Relaxed structures: WMoN2

In WMoN2, one N atom in 16 (site 2 of 4) was replaced by O, F or S. All runs used one cell of 32 atoms, in which the atoms and the lattice relaxed.

O substituting for N (site 2 of 4) in WMoN2 (P3m1), 1 in 16, relaxed in PBE (Quantum ESPRESSO):
{"group": "P3m1", "cell": {"a": 5.719, "c": 11.581}, "sites": [["Mo", "1c", "2/3", "1/3", 0.2515], ["Mo", "1c", "2/3", "1/3", 0.4975], ["Mo", "3d", 0.1659, 0.3318, 0.2497], ["Mo", "3d", 0.1713, 0.3427, 0.492], ["N", "1a", 0, 0, 0.8692], ["N", "1b", "1/3", "2/3", 0.1292], ["N", "1b", "1/3", "2/3", 0.3739], ["N", "3d", 0.0012, 0.5006, 0.6321], ["N", "3d", 0.0015, 0.5007, 0.8698], ["N", "3d", 0.3329, 0.1664, 0.3713], ["N", "3d", 0.3339, 0.1669, 0.1278], ["O", "1a", 0, 0, 0.639], ["W", "1c", "2/3", "1/3", 0.0036], ["W", "1c", "2/3", "1/3", 0.7491], ["W", "3d", 0.1665, 0.3329, 0.0018], ["W", "3d", 0.1695, 0.339, 0.7511]]}

F substituting for N (site 2 of 4) in WMoN2 (P3m1), 1 in 16, relaxed in PBE (Quantum ESPRESSO):
{"group": "P3m1", "cell": {"a": 5.754, "c": 11.594}, "sites": [["F", "1a", 0, 0, 0.571], ["Mo", "1c", "2/3", "1/3", 0.2526], ["Mo", "1c", "2/3", "1/3", 0.4984], ["Mo", "3d", 0.1648, 0.3295, 0.2507], ["Mo", "3d", 0.1843, 0.3686, 0.4938], ["N", "1a", 0, 0, 0.8725], ["N", "1b", "1/3", "2/3", 0.1288], ["N", "1b", "1/3", "2/3", 0.3668], ["N", "3d", 0.0038, 0.5019, 0.6347], ["N", "3d", 0.333, 0.1665, 0.1293], ["N", "3d", 0.3347, 0.1673, 0.374], ["N", "3d", 0.5026, 0.0051, 0.8749], ["W", "1c", "2/3", "1/3", 0.0037], ["W", "1c", "2/3", "1/3", 0.7494], ["W", "3d", 0.167, 0.334, 0.0042], ["W", "3d", 0.1684, 0.3367, 0.7572]]}

S substituting for N (site 2 of 4) in WMoN2 (P3m1), 1 in 16, relaxed in PBE (Quantum ESPRESSO):
{"group": "P3m1", "cell": {"a": 5.767, "c": 11.631}, "sites": [["Mo", "1c", "2/3", "1/3", 0.2505], ["Mo", "1c", "2/3", "1/3", 0.4963], ["Mo", "3d", 0.1657, 0.3315, 0.2487], ["Mo", "3d", 0.1764, 0.3529, 0.4907], ["N", "1a", 0, 0, 0.8706], ["N", "1b", "1/3", "2/3", 0.1254], ["N", "1b", "1/3", "2/3", 0.36], ["N", "3d", 0.0034, 0.5017, 0.6363], ["N", "3d", 0.3331, 0.1665, 0.129], ["N", "3d", 0.3361, 0.1681, 0.3708], ["N", "3d", 0.5022, 0.0043, 0.8746], ["S", "1a", 0, 0, 0.618], ["W", "1c", "2/3", "1/3", 0.0036], ["W", "1c", "2/3", "1/3", 0.7507], ["W", "3d", 0.1659, 0.3318, 0.0029], ["W", "3d", 0.1713, 0.3426, 0.7553]]}
